Relaxed structures: InGa3Sb4

In InGa3Sb4, one Sb atom in 16 (site 2 of 4) was replaced by Se or Te. All runs used one cell of 32 atoms, in which the atoms and the lattice relaxed.

Se substituting for Sb (site 2 of 4) in InGa3Sb4 (R3m), 1 in 16, relaxed in PBE:
{"group": "R3m", "cell": {"a": 8.963, "c": 43.621}, "sites": [["Ga", "3a", 0, 0, 0.2477], ["Ga", "3a", 0, 0, 0.5008], ["Ga", "3a", 0, 0, 0.7519], ["Ga", "9b", 0.0004, 0.5002, 0.4994], ["Ga", "9b", 0.0009, 0.5004, 0.2474], ["Ga", "9b", 0.167, 0.3341, 0.0855], ["In", "3a", 0, 0, 0.9993], ["In", "9b", 0.0013, 0.5006, 0.0008], ["Sb", "3a", 0, 0, 0.0659], ["Sb", "3a", 0, 0, 0.3091], ["Sb", "3a", 0, 0, 0.8137], ["Sb", "9b", 0.0004, 0.5002, 0.0662], ["Sb", "9b", 0.0037, 0.5018, 0.3089], ["Sb", "9b", 0.1668, 0.3336, 0.1476], ["Sb", "9b", 0.1676, 0.3353, 0.8943], ["Se", "3a", 0, 0, 0.561]]}

Te substituting for Sb (site 2 of 4) in InGa3Sb4 (R3m), 1 in 16, relaxed in PBE:
{"group": "R3m", "cell": {"a": 9.003, "c": 43.774}, "sites": [["Ga", "3a", 0, 0, 0.2483], ["Ga", "3a", 0, 0, 0.4976], ["Ga", "3a", 0, 0, 0.7516], ["Ga", "9b", 0.0013, 0.5007, 0.4992], ["Ga", "9b", 0.1669, 0.3338, 0.085], ["Ga", "9b", 0.173, 0.3461, 0.5818], ["In", "3a", 0, 0, 0.0005], ["In", "9b", 0.0013, 0.5006, 0.0009], ["Sb", "3a", 0, 0, 0.0661], ["Sb", "3a", 0, 0, 0.3095], ["Sb", "3a", 0, 0, 0.8134], ["Sb", "9b", 0.0014, 0.5007, 0.3096], ["Sb", "9b", 0.0021, 0.501, 0.8136], ["Sb", "9b", 0.1667, 0.3334, 0.3995], ["Sb", "9b", 0.1684, 0.3368, 0.8942], ["Te", "3a", 0, 0, 0.5617]]}
